Relaxed structures: AgAl3

In AgAl3, every Ag atom was replaced by Ni, Rh or Pt. Each began in the structure of AgAl3, and the atoms and the lattice relaxed within its symmetry.

AgAl3 (P-6m2), relaxed in PBEsol (VASP):
{"group": "P-6m2", "cell": {"a": 2.872, "c": 9.136}, "sites": [["Ag", "1f", "2/3", "1/3", 0.5], ["Al", "1c", "1/3", "2/3", 0], ["Al", "2g", 0, 0, 0.2551]]}

AgAl3 (P-6m2), relaxed in r2SCAN (VASP):
{"group": "P-6m2", "cell": {"a": 2.866, "c": 9.156}, "sites": [["Ag", "1f", "2/3", "1/3", 0.5], ["Al", "1c", "1/3", "2/3", 0], ["Al", "2g", 0, 0, 0.2526]]}

AgAl3 (P-6m2), relaxed in vdW-DF2 (SIESTA):
{"group": "P-6m2", "cell": {"a": 2.966, "c": 9.539}, "sites": [["Ag", "1f", "2/3", "1/3", 0.5], ["Al", "1c", "1/3", "2/3", 0], ["Al", "2g", 0, 0, 0.2502]]}

NiAl3 (P-6m2), relaxed in PBEsol (VASP):
{"group": "P-6m2", "cell": {"a": 2.813, "c": 8.311}, "sites": [["Al", "1c", "1/3", "2/3", 0], ["Al", "2g", 0, 0, 0.2793], ["Ni", "1f", "2/3", "1/3", 0.5]]}

NiAl3 (P-6m2), relaxed in LDA (GPAW):
{"group": "P-6m2", "cell": {"a": 2.791, "c": 8.23}, "sites": [["Al", "1c", "1/3", "2/3", 0], ["Al", "2g", 0, 0, 0.2801], ["Ni", "1f", "2/3", "1/3", 0.5]]}

NiAl3 (P-6m2), relaxed in r2SCAN (VASP):
{"group": "P-6m2", "cell": {"a": 2.799, "c": 8.303}, "sites": [["Al", "1c", "1/3", "2/3", 0], ["Al", "2g", 0, 0, 0.278], ["Ni", "1f", "2/3", "1/3", 0.5]]}

NiAl3 (P-6m2), relaxed in vdW-DF2 (SIESTA):
{"group": "P-6m2", "cell": {"a": 2.897, "c": 8.485}, "sites": [["Al", "1c", "1/3", "2/3", 0], ["Al", "2g", 0, 0, 0.2773], ["Ni", "1f", "2/3", "1/3", 0.5]]}

RhAl3 (P-6m2), relaxed in PBEsol (VASP):
{"group": "P-6m2", "cell": {"a": 2.883, "c": 8.409}, "sites": [["Al", "1c", "1/3", "2/3", 0], ["Al", "2g", 0, 0, 0.2739], ["Rh", "1f", "2/3", "1/3", 0.5]]}

RhAl3 (P-6m2), relaxed in LDA (GPAW):
{"group": "P-6m2", "cell": {"a": 2.868, "c": 8.344}, "sites": [["Al", "1c", "1/3", "2/3", 0], ["Al", "2g", 0, 0, 0.2738], ["Rh", "1f", "2/3", "1/3", 0.5]]}

RhAl3 (P-6m2), relaxed in r2SCAN (VASP):
{"group": "P-6m2", "cell": {"a": 2.876, "c": 8.409}, "sites": [["Al", "1c", "1/3", "2/3", 0], ["Al", "2g", 0, 0, 0.2728], ["Rh", "1f", "2/3", "1/3", 0.5]]}

RhAl3 (P-6m2), relaxed in vdW-DF2 (SIESTA):
{"group": "P-6m2", "cell": {"a": 3.005, "c": 8.556}, "sites": [["Al", "1c", "1/3", "2/3", 0], ["Al", "2g", 0, 0, 0.2721], ["Rh", "1f", "2/3", "1/3", 0.5]]}

PtAl3 (P-6m2), relaxed in PBEsol (VASP):
{"group": "P-6m2", "cell": {"a": 2.919, "c": 8.47}, "sites": [["Al", "1c", "1/3", "2/3", 0], ["Al", "2g", 0, 0, 0.2665], ["Pt", "1f", "2/3", "1/3", 0.5]]}

PtAl3 (P-6m2), relaxed in LDA (GPAW):
{"group": "P-6m2", "cell": {"a": 2.905, "c": 8.385}, "sites": [["Al", "1c", "1/3", "2/3", 0], ["Al", "2g", 0, 0, 0.2662], ["Pt", "1f", "2/3", "1/3", 0.5]]}

PtAl3 (P-6m2), relaxed in r2SCAN (VASP):
{"group": "P-6m2", "cell": {"a": 2.918, "c": 8.442}, "sites": [["Al", "1c", "1/3", "2/3", 0], ["Al", "2g", 0, 0, 0.2653], ["Pt", "1f", "2/3", "1/3", 0.5]]}

PtAl3 (P-6m2), relaxed in vdW-DF2 (SIESTA):
{"group": "P-6m2", "cell": {"a": 3.084, "c": 8.509}, "sites": [["Al", "1c", "1/3", "2/3", 0], ["Al", "2g", 0, 0, 0.2651], ["Pt", "1f", "2/3", "1/3", 0.5]]}

NiAl3 (P-6m2), held on the lattice of AgAl3, relaxed in PBEsol (VASP):
{"group": "P-6m2", "cell": {"a": 2.872, "c": 9.138}, "sites": [["Al", "1c", "1/3", "2/3", 0], ["Al", "2g", 0, 0, 0.2914], ["Ni", "1f", "2/3", "1/3", 0.5]]}

NiAl3 (P-6m2), held on the lattice of AgAl3, relaxed in LDA (GPAW):
{"group": "P-6m2", "cell": {"a": 2.85, "c": 9.047}, "sites": [["Al", "1c", "1/3", "2/3", 0], ["Al", "2g", 0, 0, 0.2932], ["Ni", "1f", "2/3", "1/3", 0.5]]}

NiAl3 (P-6m2), held on the lattice of AgAl3, relaxed in r2SCAN (VASP):
{"group": "P-6m2", "cell": {"a": 2.866, "c": 9.156}, "sites": [["Al", "1c", "1/3", "2/3", 0], ["Al", "2g", 0, 0, 0.29], ["Ni", "1f", "2/3", "1/3", 0.5]]}

NiAl3 (P-6m2), held on the lattice of AgAl3, relaxed in vdW-DF2 (SIESTA):
{"group": "P-6m2", "cell": {"a": 2.967, "c": 9.537}, "sites": [["Al", "1c", "1/3", "2/3", 0], ["Al", "2g", 0, 0, 0.2967], ["Ni", "1f", "2/3", "1/3", 0.5]]}
